Relaxed structures: Mg2Zn4Se3Te3

In Mg2Zn4Se3Te3, one Te atom in 9 (next to 4 Zn) was replaced by Sb, I or Bi. All runs used one cell of 36 atoms, in which the atoms and the lattice relaxed.

Mg2Zn4Se3Te3 (Cm), relaxed in r2SCAN (our DFT code):
{"group": "Cm", "cell": {"a": 15.728, "b": 4.232, "c": 10.108, "beta": 105.68}, "sites": [["Mg", "2a", 0.1093, 0, 0.1985], ["Mg", "2a", 0.2794, 0.5, 0.5812], ["Se", "2a", 0.0957, 0.5, 0.0511], ["Se", "2a", 0.1454, 0.5, 0.6863], ["Se", "2a", 0.4377, 0.5, 0.7464], ["Te", "2a", 0.2643, 0, 0.4045], ["Te", "2a", 0.3194, 0, 0.0068], ["Te", "2a", 0.4884, 0.5, 0.3537], ["Zn", "2a", 0.056, 0, 0.6249], ["Zn", "2a", 0.2154, 0.5, 0.935], ["Zn", "2a", 0.3889, 0, 0.279], ["Zn", "2a", 0.4502, 0, 0.8827]]}

Mg2Zn4Se3Te3 (Cm), relaxed in r2SCAN+SOC (our DFT code):
{"group": "Cm", "cell": {"a": 15.729, "b": 4.232, "c": 10.109, "beta": 105.68}, "sites": [["Mg", "2a", 0.1093, 0, 0.1985], ["Mg", "2a", 0.2794, 0.5, 0.5813], ["Se", "2a", 0.0957, 0.5, 0.0511], ["Se", "2a", 0.1454, 0.5, 0.6863], ["Se", "2a", 0.4377, 0.5, 0.7464], ["Te", "2a", 0.2643, 0, 0.4045], ["Te", "2a", 0.3194, 0, 0.0068], ["Te", "2a", 0.4884, 0.5, 0.3537], ["Zn", "2a", 0.056, 0, 0.6248], ["Zn", "2a", 0.2154, 0.5, 0.935], ["Zn", "2a", 0.3888, 0, 0.279], ["Zn", "2a", 0.4502, 0, 0.8827]]}

Mg2Zn4Se3Te3 (Cm), relaxed in LDA (CP2K):
{"group": "Cm", "cell": {"a": 15.561, "b": 4.178, "c": 9.992, "beta": 105.86}, "sites": [["Mg", "2a", 0.108, 0, 0.1996], ["Mg", "2a", 0.2785, 0.5, 0.5815], ["Se", "2a", 0.0962, 0.5, 0.0493], ["Se", "2a", 0.144, 0.5, 0.6871], ["Se", "2a", 0.4385, 0.5, 0.7474], ["Te", "2a", 0.2654, 0, 0.4032], ["Te", "2a", 0.32, 0, 0.006], ["Te", "2a", 0.4878, 0.5, 0.3553], ["Zn", "2a", 0.0559, 0, 0.626], ["Zn", "2a", 0.2163, 0.5, 0.9352], ["Zn", "2a", 0.3893, 0, 0.277], ["Zn", "2a", 0.4501, 0, 0.8824]]}

Sb substituting for Te (next to 4 Zn) in Mg2Zn4Se3Te3 (Cm), 1 in 9, relaxed in r2SCAN (our DFT code):
36
Lattice="-7.9197 6.2383 -0.0181 7.9197 6.2383 0.0181 2.7348 0 -9.8062" pbc="T T T"
Sb 7.839 4.159 -9.679
Te -0.127 6.286 -9.728
Te 7.793 8.27 -9.71
Se 4.08 2.078 -9.316
Se 4.08 6.239 -9.316
Se 4.132 10.397 -9.338
Mg -4.005 6.224 -7.867
Mg 3.938 4.159 -7.828
Mg 3.915 8.332 -7.849
Zn 0.206 2.056 -7.069
Zn 0.206 6.262 -7.069
Zn 0.179 10.397 -7.128
Te 1.584 4.159 -6.338
Te 9.522 6.222 -6.288
Te 1.602 8.334 -6.306
Te -2.109 6.251 -5.875
Te 5.811 8.305 -5.857
Te 5.814 4.159 -5.825
Mg -2.336 4.159 -4.128
Mg 5.581 6.234 -4.071
Mg -2.338 8.322 -4.09
Zn 1.907 4.159 -3.691
Zn -6.001 6.238 -3.69
Zn 1.919 8.318 -3.672
Se 3.172 2.083 -3.066
Se 3.172 6.235 -3.066
Se 3.201 10.397 -3.052
Se -0.301 4.159 -2.512
Se 7.645 6.238 -2.498
Se -0.275 8.318 -2.516
Zn -0.466 2.068 -1.165
Zn -0.466 6.25 -1.165
Zn -0.519 10.397 -1.118
Zn -4.39 8.419 -0.661
Zn -4.336 4.159 -0.647
Zn 3.53 6.137 -0.643

Sb substituting for Te (next to 4 Zn) in Mg2Zn4Se3Te3 (Cm), 1 in 9, relaxed in PBEsol (our DFT code):
36
Lattice="-7.8777 6.1877 -0.0173 7.8777 6.1877 0.0173 2.7212 0 -9.7637" pbc="T T T"
Te -0.12 6.239 -9.683
Te 7.757 8.199 -9.666
Sb 7.805 4.125 -9.634
Se 4.061 2.061 -9.289
Se 4.061 6.189 -9.289
Se 4.118 10.313 -9.318
Mg 3.917 4.125 -7.793
Mg -3.991 6.17 -7.835
Mg 3.886 8.268 -7.817
Zn 0.179 10.313 -7.095
Zn 0.208 2.039 -7.047
Zn 0.208 6.211 -7.047
Te 1.573 4.125 -6.302
Te 9.468 6.169 -6.252
Te 1.59 8.268 -6.269
Te -2.093 6.205 -5.861
Te 5.79 4.125 -5.803
Te 5.784 8.233 -5.844
Mg -2.325 4.125 -4.111
Mg -2.329 8.254 -4.06
Mg 5.548 6.184 -4.043
Zn 1.89 4.125 -3.672
Zn -5.97 6.188 -3.67
Zn 1.907 8.25 -3.653
Se 3.144 2.067 -3.05
Se 3.144 6.183 -3.05
Se 3.177 10.313 -3.036
Se -0.299 4.125 -2.498
Se 7.61 6.186 -2.483
Se -0.268 8.252 -2.5
Zn -0.47 2.052 -1.157
Zn -0.47 6.198 -1.157
Zn -0.514 10.313 -1.114
Zn -4.36 8.35 -0.657
Zn -4.297 4.125 -0.645
Zn 3.518 6.088 -0.64

Sb substituting for Te (next to 4 Zn) in Mg2Zn4Se3Te3 (Cm), 1 in 9, relaxed in r2SCAN+SOC (our DFT code):
36
Lattice="-7.9132 6.2523 -0.0135 7.9132 6.2523 0.0135 2.7383 0 -9.7967" pbc="T T T"
Sb 7.83 4.168 -9.68
Te -0.123 6.292 -9.721
Te 7.791 8.297 -9.708
Se 4.085 2.082 -9.305
Se 4.085 6.255 -9.305
Se 4.134 10.421 -9.327
Mg -3.997 6.238 -7.858
Mg 3.941 4.168 -7.826
Mg 3.916 8.351 -7.845
Zn 0.21 2.064 -7.064
Zn 0.21 6.272 -7.064
Zn 0.181 10.421 -7.122
Te 1.588 4.168 -6.332
Te 9.514 6.237 -6.292
Te 1.601 8.352 -6.305
Te -2.103 6.264 -5.865
Te 5.81 8.324 -5.851
Te 5.814 4.168 -5.819
Mg -2.333 4.168 -4.121
Mg 5.578 6.249 -4.07
Mg -2.335 8.34 -4.083
Zn 1.911 4.168 -3.683
Zn -5.995 6.254 -3.681
Zn 1.918 8.335 -3.667
Se 3.169 2.086 -3.064
Se 3.169 6.251 -3.064
Se 3.195 10.421 -3.055
Se -0.297 4.168 -2.507
Se 7.64 6.252 -2.496
Se -0.273 8.336 -2.51
Zn -0.463 2.074 -1.164
Zn -0.463 6.263 -1.164
Zn -0.521 10.421 -1.115
Zn -4.377 8.432 -0.651
Zn -4.333 4.168 -0.645
Zn 3.537 6.157 -0.638

Sb substituting for Te (next to 4 Zn) in Mg2Zn4Se3Te3 (Cm), 1 in 9, relaxed in HSE06 (our DFT code):
36
Lattice="-7.9417 6.2824 -0.0179 7.9417 6.2824 0.0179 2.7427 0 -9.8283" pbc="T T T"
Te -0.132 6.34 -9.752
Sb 7.863 4.188 -9.701
Te 7.81 8.319 -9.734
Se 4.084 2.094 -9.32
Se 4.084 6.282 -9.32
Se 4.147 10.471 -9.341
Mg -4.01 6.268 -7.877
Mg 3.931 8.391 -7.86
Mg 3.947 4.188 -7.839
Zn 0.21 2.069 -7.081
Zn 0.21 6.308 -7.081
Zn 0.182 10.471 -7.129
Te 1.587 4.188 -6.363
Te 9.553 6.266 -6.311
Te 1.611 8.393 -6.329
Te -2.117 6.296 -5.879
Te 5.825 8.363 -5.861
Te 5.824 4.188 -5.831
Mg -2.341 4.188 -4.147
Mg 5.6 6.277 -4.089
Mg -2.341 8.381 -4.107
Zn 1.911 4.188 -3.709
Zn -6.011 6.28 -3.703
Zn 1.931 8.379 -3.685
Se 3.185 2.101 -3.083
Se 3.185 6.276 -3.083
Se 3.217 10.471 -3.064
Se -0.308 4.188 -2.52
Se 7.664 6.283 -2.508
Se -0.277 8.376 -2.526
Zn -0.469 2.082 -1.169
Zn -0.469 6.295 -1.169
Zn -0.508 10.471 -1.122
Zn -4.418 8.472 -0.666
Zn -4.343 4.188 -0.646
Zn 3.524 6.187 -0.649

I substituting for Te (next to 4 Zn) in Mg2Zn4Se3Te3 (Cm), 1 in 9, relaxed in r2SCAN (our DFT code):
36
Lattice="-7.8666 6.4336 0.0017 7.8666 6.4336 -0.0017 2.741 0 -9.767" pbc="T T T"
I 7.692 4.289 -9.674
Te -0.12 6.431 -9.675
Te 7.747 8.58 -9.677
Se 4.07 2.144 -9.254
Se 4.07 6.434 -9.254
Se 4.124 10.723 -9.241
Mg 3.908 4.289 -7.844
Mg -3.947 6.434 -7.838
Mg 3.92 8.578 -7.839
Zn 0.201 2.161 -7.015
Zn 0.201 6.417 -7.015
Zn 0.252 10.723 -6.805
Te 1.582 4.289 -6.313
Te 9.453 6.46 -6.32
Te 1.587 8.552 -6.318
Te 5.749 4.289 -5.793
Te -2.102 6.428 -5.798
Te 5.764 8.584 -5.8
Mg -2.329 4.289 -4.077
Mg 5.558 6.446 -4.087
Mg -2.309 8.566 -4.085
Zn 1.904 4.289 -3.657
Zn -5.918 6.447 -3.666
Zn 1.949 8.565 -3.668
Se 3.157 2.159 -3.07
Se 3.157 6.419 -3.07
Se 3.138 10.723 -3.047
Se -0.291 4.289 -2.477
Se 7.596 6.475 -2.494
Se -0.27 8.537 -2.493
Zn -0.123 10.723 -1.399
Zn -0.471 2.164 -1.208
Zn -0.471 6.414 -1.208
Zn 3.453 6.607 -0.67
Zn -4.413 8.405 -0.669
Zn -4.275 4.289 -0.618

I substituting for Te (next to 4 Zn) in Mg2Zn4Se3Te3 (Cm), 1 in 9, relaxed in PBEsol (our DFT code):
36
Lattice="-7.8148 6.3908 -0.026 7.8148 6.3908 0.026 2.6885 0 -9.7119" pbc="T T T"
I 7.624 4.261 -9.617
Te -0.158 6.387 -9.632
Te 7.657 8.525 -9.606
Se 4.017 2.132 -9.209
Se 4.017 6.39 -9.209
Se 4.059 10.651 -9.187
Mg 3.853 4.261 -7.792
Mg -3.938 6.396 -7.808
Mg 3.877 8.516 -7.782
Zn 0.189 2.146 -6.996
Zn 0.189 6.375 -6.996
Zn 0.245 10.651 -6.815
Te 1.539 4.261 -6.272
Te 1.549 8.491 -6.276
Te 9.364 6.421 -6.25
Te 5.703 4.261 -5.764
Te -2.097 6.381 -5.778
Te 5.717 8.531 -5.752
Mg -2.331 4.261 -4.051
Mg 5.506 6.399 -4.051
Mg -2.309 8.513 -4.077
Zn -5.889 6.399 -3.669
Zn 1.88 4.261 -3.635
Zn 1.926 8.513 -3.643
Se 3.104 2.146 -3.051
Se 3.104 6.375 -3.051
Se 3.084 10.651 -3.019
Se -0.299 4.261 -2.451
Se -0.285 8.489 -2.47
Se 7.53 6.423 -2.444
Zn -0.187 10.651 -1.338
Zn -0.472 2.145 -1.183
Zn -0.472 6.376 -1.183
Zn 3.45 6.548 -0.668
Zn -4.365 8.364 -0.694
Zn -4.251 4.261 -0.641

I substituting for Te (next to 4 Zn) in Mg2Zn4Se3Te3 (Cm), 1 in 9, relaxed in r2SCAN+SOC (our DFT code):
36
Lattice="-7.8671 6.4319 0.0122 7.8671 6.4319 -0.0122 2.7542 0 -9.7736" pbc="T T T"
I 7.707 4.288 -9.679
Te -0.102 6.429 -9.673
Te 7.765 8.579 -9.686
Se 4.083 2.145 -9.264
Se 4.083 6.431 -9.264
Se 4.138 10.72 -9.253
Mg 3.918 4.288 -7.855
Mg 3.926 8.576 -7.853
Mg -3.941 6.431 -7.841
Zn 0.207 2.161 -7.011
Zn 0.207 6.415 -7.011
Zn 0.257 10.72 -6.797
Te 1.594 4.288 -6.314
Te 9.466 6.458 -6.332
Te 1.599 8.55 -6.32
Te 5.754 4.288 -5.8
Te -2.098 6.426 -5.801
Te 5.769 8.581 -5.813
Mg -2.324 4.288 -4.078
Mg 5.565 6.446 -4.095
Mg -2.302 8.562 -4.083
Zn 1.907 4.288 -3.659
Zn -5.919 6.446 -3.658
Zn 1.948 8.562 -3.67
Se 3.167 2.157 -3.074
Se 3.167 6.418 -3.074
Se 3.147 10.72 -3.052
Se -0.286 4.288 -2.482
Se 7.603 6.479 -2.507
Se -0.264 8.529 -2.495
Zn -0.117 10.72 -1.412
Zn -0.472 2.167 -1.215
Zn -0.472 6.409 -1.215
Zn 3.454 6.607 -0.671
Zn -4.413 8.401 -0.659
Zn -4.275 4.288 -0.609

I substituting for Te (next to 4 Zn) in Mg2Zn4Se3Te3 (Cm), 1 in 9, relaxed in HSE06 (our DFT code):
36
Lattice="-7.9237 6.4338 0.0029 7.9237 6.4338 -0.0029 2.7624 0 -9.8277" pbc="T T T"
I 7.753 4.289 -9.736
Te -0.13 6.434 -9.735
Te 7.794 8.578 -9.738
Se 4.097 2.143 -9.309
Se 4.097 6.435 -9.309
Se 4.148 10.723 -9.3
Mg 3.935 4.289 -7.883
Mg -3.969 6.433 -7.872
Mg 3.955 8.579 -7.875
Zn 0.201 2.159 -7.063
Zn 0.201 6.42 -7.063
Zn 0.253 10.723 -6.847
Te 1.599 4.289 -6.362
Te 9.533 6.459 -6.371
Te 1.609 8.553 -6.368
Te 5.792 4.289 -5.836
Te -2.112 6.433 -5.833
Te 5.812 8.579 -5.836
Mg -2.33 4.289 -4.106
Mg 5.606 6.44 -4.111
Mg -2.318 8.573 -4.108
Zn 1.928 4.289 -3.684
Zn -5.943 6.441 -3.693
Zn 1.981 8.571 -3.696
Se 3.2 2.161 -3.097
Se 3.2 6.418 -3.097
Se 3.193 10.723 -3.078
Se -0.288 4.289 -2.499
Se 7.658 6.456 -2.521
Se -0.266 8.556 -2.518
Zn -0.216 10.723 -1.337
Zn -0.491 2.155 -1.196
Zn -0.491 6.423 -1.196
Zn 3.465 6.606 -0.686
Zn -4.458 8.406 -0.683
Zn -4.318 4.289 -0.634

Bi substituting for Te (next to 4 Zn) in Mg2Zn4Se3Te3 (Cm), 1 in 9, relaxed in r2SCAN (our DFT code):
36
Lattice="-7.9374 6.2465 -0.0216 7.9374 6.2465 0.0216 2.7366 0 -9.8222" pbc="T T T"
Bi 7.873 4.164 -9.673
Te -0.136 6.311 -9.745
Te 7.802 8.264 -9.724
Se 4.162 10.411 -9.355
Se 4.059 2.077 -9.327
Se 4.059 6.252 -9.327
Mg -4.016 6.225 -7.881
Mg 3.921 8.351 -7.86
Mg 3.941 4.164 -7.841
Zn 0.206 2.057 -7.075
Zn 0.206 6.272 -7.075
Zn 0.184 10.411 -7.05
Te 1.581 4.164 -6.355
Te 9.55 6.238 -6.288
Te 1.613 8.337 -6.309
Te -2.116 6.263 -5.888
Te 5.821 8.312 -5.867
Te 5.806 4.164 -5.819
Mg -2.342 4.164 -4.145
Mg 5.592 6.245 -4.072
Mg -2.345 8.33 -4.093
Zn 1.898 4.164 -3.706
Zn -6.002 6.248 -3.704
Zn 1.935 8.328 -3.683
Se 3.173 2.09 -3.081
Se 3.173 6.239 -3.081
Se 3.214 10.411 -3.053
Se -0.309 4.164 -2.518
Se 7.672 6.253 -2.514
Se -0.265 8.322 -2.535
Zn -0.478 2.068 -1.174
Zn -0.478 6.261 -1.174
Zn -0.455 10.411 -1.157
Zn 3.488 6.18 -0.659
Zn -4.449 8.395 -0.681
Zn -4.318 4.164 -0.649

Bi substituting for Te (next to 4 Zn) in Mg2Zn4Se3Te3 (Cm), 1 in 9, relaxed in PBEsol (our DFT code):
36
Lattice="-7.8967 6.1953 -0.0225 7.8967 6.1953 0.0225 2.7213 0 -9.7803" pbc="T T T"
Te -0.131 6.264 -9.7
Te 7.766 8.191 -9.677
Bi 7.839 4.13 -9.625
Se 4.037 2.058 -9.301
Se 4.037 6.202 -9.301
Se 4.148 10.325 -9.337
Mg -4.005 6.169 -7.851
Mg 3.922 4.13 -7.806
Mg 3.891 8.287 -7.828
Zn 0.207 2.04 -7.052
Zn 0.207 6.221 -7.052
Zn 0.18 10.325 -7.014
Te 1.57 4.13 -6.32
Te 1.6 8.269 -6.272
Te 9.497 6.186 -6.25
Te -2.102 6.217 -5.876
Te 5.795 8.239 -5.854
Te 5.778 4.13 -5.794
Mg -2.332 4.13 -4.131
Mg -2.337 8.26 -4.064
Mg 5.559 6.195 -4.041
Zn 1.879 4.13 -3.689
Zn -5.972 6.197 -3.686
Zn 1.925 8.259 -3.664
Se 3.145 2.074 -3.065
Se 3.145 6.186 -3.065
Se 3.191 10.325 -3.037
Se -0.308 4.13 -2.505
Se 7.639 6.201 -2.498
Se -0.258 8.255 -2.521
Zn -0.483 2.051 -1.167
Zn -0.483 6.209 -1.167
Zn -0.449 10.325 -1.154
Zn 3.474 6.129 -0.656
Zn -4.422 8.327 -0.678
Zn -4.279 4.13 -0.648

Bi substituting for Te (next to 4 Zn) in Mg2Zn4Se3Te3 (Cm), 1 in 9, relaxed in r2SCAN+SOC (our DFT code):
36
Lattice="-7.9271 6.2771 -0.0146 7.9271 6.2771 0.0146 2.7416 0 -9.7963" pbc="T T T"
Bi 7.852 4.185 -9.673
Te -0.13 6.323 -9.725
Te 7.797 8.324 -9.71
Se 4.068 2.086 -9.298
Se 4.068 6.284 -9.298
Se 4.165 10.462 -9.322
Mg -4.003 6.257 -7.857
Mg 3.941 4.185 -7.829
Mg 3.924 8.389 -7.842
Zn 0.212 2.076 -7.059
Zn 0.212 6.294 -7.059
Zn 0.194 10.462 -7.026
Te 1.586 4.185 -6.337
Te 9.535 6.273 -6.291
Te 1.608 8.374 -6.306
Te -2.106 6.291 -5.862
Te 5.805 4.185 -5.807
Te 5.821 8.355 -5.848
Mg -2.338 4.185 -4.127
Mg 5.587 6.276 -4.067
Mg -2.34 8.37 -4.082
Zn 1.903 4.185 -3.69
Zn -5.993 6.28 -3.688
Zn 1.934 8.367 -3.674
Se 3.17 2.098 -3.074
Se 3.17 6.272 -3.074
Se 3.201 10.462 -3.057
Se -0.302 4.185 -2.506
Se 7.663 6.284 -2.505
Se -0.264 8.363 -2.52
Zn -0.476 2.081 -1.169
Zn -0.476 6.289 -1.169
Zn -0.448 10.462 -1.149
Zn -4.428 8.407 -0.663
Zn -4.312 4.185 -0.646
Zn 3.499 6.239 -0.649

Bi substituting for Te (next to 4 Zn) in Mg2Zn4Se3Te3 (Cm), 1 in 9, relaxed in HSE06 (our DFT code):
36
Lattice="-7.9592 6.2885 -0.0215 7.9592 6.2885 0.0215 2.7443 0 -9.8459" pbc="T T T"
Te -0.141 6.361 -9.77
Bi 7.896 4.192 -9.701
Te 7.819 8.313 -9.749
Se 4.177 10.481 -9.359
Se 4.065 2.092 -9.333
Se 4.065 6.293 -9.333
Mg 3.95 4.192 -7.853
Mg -4.023 6.267 -7.893
Mg 3.936 8.406 -7.871
Zn 0.207 2.07 -7.092
Zn 0.207 6.315 -7.092
Zn 0.185 10.481 -7.061
Te 1.583 4.192 -6.379
Te 9.578 6.28 -6.312
Te 1.619 8.393 -6.334
Te -2.125 6.306 -5.893
Te 5.835 8.368 -5.871
Te 5.817 4.192 -5.827
Mg -2.347 4.192 -4.161
Mg 5.611 6.286 -4.088
Mg -2.348 8.388 -4.11
Zn 1.903 4.192 -3.722
Zn -6.012 6.289 -3.718
Zn 1.947 8.384 -3.696
Se 3.186 2.106 -3.097
Se 3.186 6.279 -3.097
Se 3.229 10.481 -3.065
Se -0.316 4.192 -2.526
Se 7.691 6.295 -2.523
Se -0.268 8.378 -2.544
Zn -0.482 2.081 -1.176
Zn -0.482 6.304 -1.176
Zn -0.444 10.481 -1.159
Zn 3.486 6.229 -0.664
Zn -4.473 8.444 -0.686
Zn -4.326 4.192 -0.647

Bi substituting for Te (next to 4 Zn) in Mg2Zn4Se3Te3 (Cm), 1 in 9, relaxed in LDA (CP2K):
36
Lattice="-7.8521 6.163 -0.0131 7.8521 6.163 0.0131 2.7175 0 -9.7042" pbc="T T T"
Bi 7.801 4.109 -9.574
Te -0.118 6.223 -9.629
Te 7.734 8.157 -9.616
Se 4.129 10.272 -9.26
Se 4.035 2.055 -9.24
Se 4.035 6.163 -9.24
Mg -3.986 6.151 -7.776
Mg 3.867 8.23 -7.763
Mg 3.911 4.109 -7.737
Zn 0.224 2.033 -7.01
Zn 0.224 6.184 -7.01
Zn 0.203 10.272 -6.988
Te 1.568 4.109 -6.267
Te 9.441 6.155 -6.207
Te 1.589 8.226 -6.22
Te 5.782 4.109 -5.755
Te -2.067 6.181 -5.829
Te 5.785 8.199 -5.816
Mg -2.339 4.109 -4.093
Mg 5.531 6.167 -4.016
Mg -2.321 8.213 -4.029
Zn 1.875 4.109 -3.654
Zn -5.939 6.167 -3.642
Zn 1.913 8.213 -3.629
Se 3.124 2.063 -3.04
Se 3.124 6.155 -3.04
Se 3.154 10.272 -3.008
Se -0.301 4.109 -2.485
Se 7.603 6.168 -2.472
Se -0.249 8.212 -2.486
Zn -0.482 2.047 -1.159
Zn -0.482 6.17 -1.159
Zn -0.454 10.272 -1.139
Zn 3.469 6.099 -0.65
Zn -4.383 8.282 -0.663
Zn -4.266 4.109 -0.629
